Relaxed structures: RuIrNi2Al4

In RuIrNi2Al4, every Ru atom was replaced by Cu, Rh or Pt. Each began in the structure of RuIrNi2Al4, and the atoms and the lattice relaxed within its symmetry.

RuIrNi2Al4 (Pmm2), relaxed in AM05 (VASP):
{"group": "Pmm2", "cell": {"a": 2.971, "b": 4.112, "c": 8.218}, "sites": [["Al", "1c", 0.5, 0, 0.2542], ["Al", "1c", 0.5, 0, 0.7502], ["Al", "1d", 0.5, 0.5, 0.0052], ["Al", "1d", 0.5, 0.5, 0.4916], ["Ir", "1b", 0, 0.5, 0.7417], ["Ni", "1a", 0, 0, 0.4984], ["Ni", "1b", 0, 0.5, 0.2524], ["Ru", "1a", 0, 0, 0.0064]]}

RuIrNi2Al4 (Pmm2), relaxed in MS2 (VASP):
{"group": "Pmm2", "cell": {"a": 2.986, "b": 4.099, "c": 8.194}, "sites": [["Al", "1c", 0.5, 0, 0.2544], ["Al", "1c", 0.5, 0, 0.7493], ["Al", "1d", 0.5, 0.5, 0.0058], ["Al", "1d", 0.5, 0.5, 0.4917], ["Ir", "1b", 0, 0.5, 0.7417], ["Ni", "1a", 0, 0, 0.4972], ["Ni", "1b", 0, 0.5, 0.2534], ["Ru", "1a", 0, 0, 0.0066]]}

RuIrNi2Al4 (Pmm2), relaxed in MS-B86bl (VASP):
{"group": "Pmm2", "cell": {"a": 2.99, "b": 4.124, "c": 8.245}, "sites": [["Al", "1c", 0.5, 0, 0.2538], ["Al", "1c", 0.5, 0, 0.7498], ["Al", "1d", 0.5, 0.5, 0.0051], ["Al", "1d", 0.5, 0.5, 0.4924], ["Ir", "1b", 0, 0.5, 0.7419], ["Ni", "1a", 0, 0, 0.4973], ["Ni", "1b", 0, 0.5, 0.2533], ["Ru", "1a", 0, 0, 0.0063]]}

RuIrNi2Al4 (Pmm2), relaxed in LDA (SIESTA):
{"group": "Pmm2", "cell": {"a": 2.959, "b": 4.079, "c": 8.144}, "sites": [["Al", "1c", 0.5, 0, 0.2551], ["Al", "1c", 0.5, 0, 0.7491], ["Al", "1d", 0.5, 0.5, 0.0067], ["Al", "1d", 0.5, 0.5, 0.4904], ["Ir", "1b", 0, 0.5, 0.7409], ["Ni", "1a", 0, 0, 0.4973], ["Ni", "1b", 0, 0.5, 0.2537], ["Ru", "1a", 0, 0, 0.0068]]}

CuIrNi2Al4 (Pmm2), relaxed in AM05 (VASP):
{"group": "Pmm2", "cell": {"a": 2.915, "b": 4.138, "c": 8.267}, "sites": [["Al", "1c", 0.5, 0, 0.2551], ["Al", "1c", 0.5, 0, 0.7398], ["Al", "1d", 0.5, 0.5, 0.011], ["Al", "1d", 0.5, 0.5, 0.4926], ["Cu", "1a", 0, 0, 0.9997], ["Ir", "1b", 0, 0.5, 0.7522], ["Ni", "1a", 0, 0, 0.497], ["Ni", "1b", 0, 0.5, 0.2526]]}

CuIrNi2Al4 (Pmm2), relaxed in MS2 (VASP):
{"group": "Pmm2", "cell": {"a": 2.912, "b": 4.134, "c": 8.26}, "sites": [["Al", "1c", 0.5, 0, 0.2548], ["Al", "1c", 0.5, 0, 0.7404], ["Al", "1d", 0.5, 0.5, 0.0111], ["Al", "1d", 0.5, 0.5, 0.4921], ["Cu", "1a", 0, 0, 0.9998], ["Ir", "1b", 0, 0.5, 0.7515], ["Ni", "1a", 0, 0, 0.497], ["Ni", "1b", 0, 0.5, 0.2532]]}

CuIrNi2Al4 (Pmm2), relaxed in MS-B86bl (VASP):
{"group": "Pmm2", "cell": {"a": 2.925, "b": 4.158, "c": 8.3}, "sites": [["Al", "1c", 0.5, 0, 0.255], ["Al", "1c", 0.5, 0, 0.7406], ["Al", "1d", 0.5, 0.5, 0.0103], ["Al", "1d", 0.5, 0.5, 0.4928], ["Cu", "1a", 0, 0, 0.9999], ["Ir", "1b", 0, 0.5, 0.7514], ["Ni", "1a", 0, 0, 0.4971], ["Ni", "1b", 0, 0.5, 0.253]]}

RhIrNi2Al4 (Pmm2), relaxed in AM05 (VASP):
{"group": "Pmm2", "cell": {"a": 2.902, "b": 4.166, "c": 8.311}, "sites": [["Al", "1c", 0.5, 0, 0.2586], ["Al", "1c", 0.5, 0, 0.7449], ["Al", "1d", 0.5, 0.5, 0.0064], ["Al", "1d", 0.5, 0.5, 0.4903], ["Ir", "1b", 0, 0.5, 0.7464], ["Ni", "1a", 0, 0, 0.5022], ["Ni", "1b", 0, 0.5, 0.2474], ["Rh", "1a", 0, 0, 0.0038]]}

RhIrNi2Al4 (Pmm2), relaxed in MS2 (VASP):
{"group": "Pmm2", "cell": {"a": 2.903, "b": 4.164, "c": 8.305}, "sites": [["Al", "1c", 0.5, 0, 0.2592], ["Al", "1c", 0.5, 0, 0.7442], ["Al", "1d", 0.5, 0.5, 0.0066], ["Al", "1d", 0.5, 0.5, 0.4902], ["Ir", "1b", 0, 0.5, 0.7466], ["Ni", "1a", 0, 0, 0.5026], ["Ni", "1b", 0, 0.5, 0.2469], ["Rh", "1a", 0, 0, 0.0038]]}

RhIrNi2Al4 (Pmm2), relaxed in MS-B86bl (VASP):
{"group": "Pmm2", "cell": {"a": 2.916, "b": 4.185, "c": 8.343}, "sites": [["Al", "1c", 0.5, 0, 0.2586], ["Al", "1c", 0.5, 0, 0.7451], ["Al", "1d", 0.5, 0.5, 0.0057], ["Al", "1d", 0.5, 0.5, 0.4907], ["Ir", "1b", 0, 0.5, 0.7463], ["Ni", "1a", 0, 0, 0.503], ["Ni", "1b", 0, 0.5, 0.2469], ["Rh", "1a", 0, 0, 0.0037]]}

PtIrNi2Al4 (Pmm2), relaxed in AM05 (VASP):
{"group": "Pmm2", "cell": {"a": 2.924, "b": 4.196, "c": 8.358}, "sites": [["Al", "1c", 0.5, 0, 0.2636], ["Al", "1c", 0.5, 0, 0.7363], ["Al", "1d", 0.5, 0.5, 0.0092], ["Al", "1d", 0.5, 0.5, 0.4904], ["Ir", "1b", 0, 0.5, 0.7486], ["Ni", "1a", 0, 0, 0.5018], ["Ni", "1b", 0, 0.5, 0.2491], ["Pt", "1a", 0, 0, 0.001]]}

PtIrNi2Al4 (Pmm2), relaxed in MS2 (VASP):
{"group": "Pmm2", "cell": {"a": 2.918, "b": 4.2, "c": 8.358}, "sites": [["Al", "1c", 0.5, 0, 0.2636], ["Al", "1c", 0.5, 0, 0.7364], ["Al", "1d", 0.5, 0.5, 0.0095], ["Al", "1d", 0.5, 0.5, 0.4901], ["Ir", "1b", 0, 0.5, 0.7483], ["Ni", "1a", 0, 0, 0.5026], ["Ni", "1b", 0, 0.5, 0.249], ["Pt", "1a", 0, 0, 0.0005]]}

PtIrNi2Al4 (Pmm2), relaxed in MS-B86bl (VASP):
{"group": "Pmm2", "cell": {"a": 2.931, "b": 4.217, "c": 8.391}, "sites": [["Al", "1c", 0.5, 0, 0.2629], ["Al", "1c", 0.5, 0, 0.7373], ["Al", "1d", 0.5, 0.5, 0.0086], ["Al", "1d", 0.5, 0.5, 0.4907], ["Ir", "1b", 0, 0.5, 0.7483], ["Ni", "1a", 0, 0, 0.5023], ["Ni", "1b", 0, 0.5, 0.2492], ["Pt", "1a", 0, 0, 0.0008]]}

PtIrNi2Al4 (Pmm2), relaxed in LDA (SIESTA):
{"group": "Pmm2", "cell": {"a": 2.925, "b": 4.156, "c": 8.271}, "sites": [["Al", "1c", 0.5, 0, 0.2645], ["Al", "1c", 0.5, 0, 0.735], ["Al", "1d", 0.5, 0.5, 0.0104], ["Al", "1d", 0.5, 0.5, 0.4894], ["Ir", "1b", 0, 0.5, 0.748], ["Ni", "1a", 0, 0, 0.5013], ["Ni", "1b", 0, 0.5, 0.2495], ["Pt", "1a", 0, 0, 0.0019]]}
